Relaxed structures: Zr6PdTe2

Films of Zr6PdTe2 with (10-10) faces were cut to different thicknesses. Each has the bulk's composition, and bare surfaces. Indices refer to the conventional cell of the ordered crystal (P-62m). The in-plane lattice was held at the bulk's, and all atoms relaxed.

Zr6PdTe2 (P-62m), relaxed in PBEsol:
{"group": "P-62m", "cell": {"a": 7.703, "c": 3.711}, "sites": [["Pd", "1a", 0, 0, 0], ["Te", "2d", "1/3", "2/3", 0.5], ["Zr", "3f", 0, 0.4099, 0], ["Zr", "3g", 0, 0.7506, 0.5]]}

The (10-10) surface of Zr6PdTe2 (P-62m), 6.7 Å film, relaxed in r2SCAN:
9
Lattice="7.7741 0 0 0 3.7645 0 0 0 18.4675" pbc="T T F"
Zr 5.524 0 6.873
Te 0.061 1.882 6.907
Zr 2.955 1.882 7.507
Zr 0.626 0 9.234
Pd 3.695 0 9.234
Zr 5.808 1.882 9.234
Zr 2.955 1.882 10.96
Zr 5.524 0 11.595
Te 0.061 1.882 11.56

The (10-10) surface of Zr6PdTe2 (P-62m), 6.7 Å film, relaxed in PBEsol:
9
Lattice="7.7026 0 0 0 3.7109 0 0 0 18.4675" pbc="T T F"
Zr 5.465 0 6.896
Te 0.057 1.855 6.933
Zr 2.914 1.855 7.514
Zr 0.638 0 9.234
Pd 3.677 0 9.234
Zr 5.771 1.855 9.234
Zr 2.914 1.855 10.953
Te 0.057 1.855 11.534
Zr 5.465 0 11.572

The (10-10) surface of Zr6PdTe2 (P-62m), 13.3 Å film, relaxed in r2SCAN:
18
Lattice="7.7741 0 0 0 3.7645 0 0 0 25.1363" pbc="T T F"
Zr 5.595 0 6.791
Te 0.135 1.882 6.942
Zr 3.053 1.882 7.443
Pd 3.757 0 9.146
Zr 5.814 1.882 9.209
Zr 0.626 0 9.316
Zr 2.855 1.882 10.855
Te 7.72 1.882 11.497
Zr 5.429 0 11.946
Zr 1.542 0 13.19
Te 3.833 1.882 13.64
Zr 6.742 1.882 14.281
Zr 4.513 0 15.821
Zr 1.927 1.882 15.927
Pd 7.644 0 15.99
Zr 6.94 1.882 17.694
Te 4.022 1.882 18.194
Zr 1.708 0 18.345

The (10-10) surface of Zr6PdTe2 (P-62m), 13.3 Å film, relaxed in PBEsol:
18
Lattice="7.7026 0 0 0 3.7109 0 0 0 25.1363" pbc="T T F"
Zr 5.525 0 6.85
Te 0.119 1.855 6.992
Zr 2.997 1.855 7.505
Pd 3.734 0 9.2
Zr 5.773 1.855 9.229
Zr 0.647 0 9.332
Zr 2.832 1.855 10.892
Te 7.657 1.855 11.496
Zr 5.378 0 11.942
Zr 1.527 0 13.194
Te 3.806 1.855 13.64
Zr 6.683 1.855 14.245
Zr 4.498 0 15.804
Pd 7.585 0 15.937
Zr 1.922 1.855 15.907
Zr 6.848 1.855 17.631
Te 3.971 1.855 18.144
Zr 1.674 0 18.286

The (10-10) surface of Zr6PdTe2 (P-62m), 20.0 Å film, relaxed in r2SCAN:
27
Lattice="7.7741 0 0 0 3.7645 0 0 0 31.8051" pbc="T T F"
Zr 5.613 0 6.75
Te 0.157 1.882 6.91
Zr 3.079 1.882 7.405
Pd 3.781 0 9.117
Zr 5.833 1.882 9.172
Zr 0.655 0 9.278
Zr 2.882 1.882 10.824
Te 7.735 1.882 11.456
Zr 5.435 0 11.918
Zr 1.565 0 13.138
Te 3.847 1.882 13.647
Zr 6.76 1.882 14.238
Zr 4.524 0 15.903
Pd 7.735 0 15.903
Zr 1.893 1.882 15.903
Zr 6.76 1.882 17.567
Te 3.847 1.882 18.158
Zr 1.565 0 18.667
Zr 5.435 0 19.887
Te 7.735 1.882 20.349
Zr 2.882 1.882 20.981
Zr 0.655 0 22.527
Zr 5.833 1.882 22.633
Pd 3.781 0 22.688
Zr 3.079 1.882 24.4
Te 0.157 1.882 24.895
Zr 5.613 0 25.055

The (10-10) surface of Zr6PdTe2 (P-62m), 20.0 Å film, relaxed in PBEsol:
27
Lattice="7.7026 0 0 0 3.7109 0 0 0 31.8051" pbc="T T F"
Zr 5.541 0 6.84
Te 0.139 1.855 6.99
Zr 3.018 1.855 7.498
Pd 3.757 0 9.201
Zr 5.792 1.855 9.223
Zr 0.672 0 9.326
Zr 2.855 1.855 10.888
Te 7.669 1.855 11.489
Zr 5.384 0 11.946
Zr 1.548 0 13.174
Te 3.818 1.855 13.669
Zr 6.699 1.855 14.242
Zr 4.497 0 15.903
Pd 7.666 0 15.903
Zr 1.889 1.855 15.903
Zr 6.699 1.855 17.563
Te 3.818 1.855 18.136
Zr 1.548 0 18.631
Zr 5.384 0 19.859
Te 7.669 1.855 20.316
Zr 2.855 1.855 20.917
Zr 0.672 0 22.479
Pd 3.757 0 22.605
Zr 5.792 1.855 22.582
Zr 3.018 1.855 24.307
Te 0.139 1.855 24.816
Zr 5.541 0 24.965
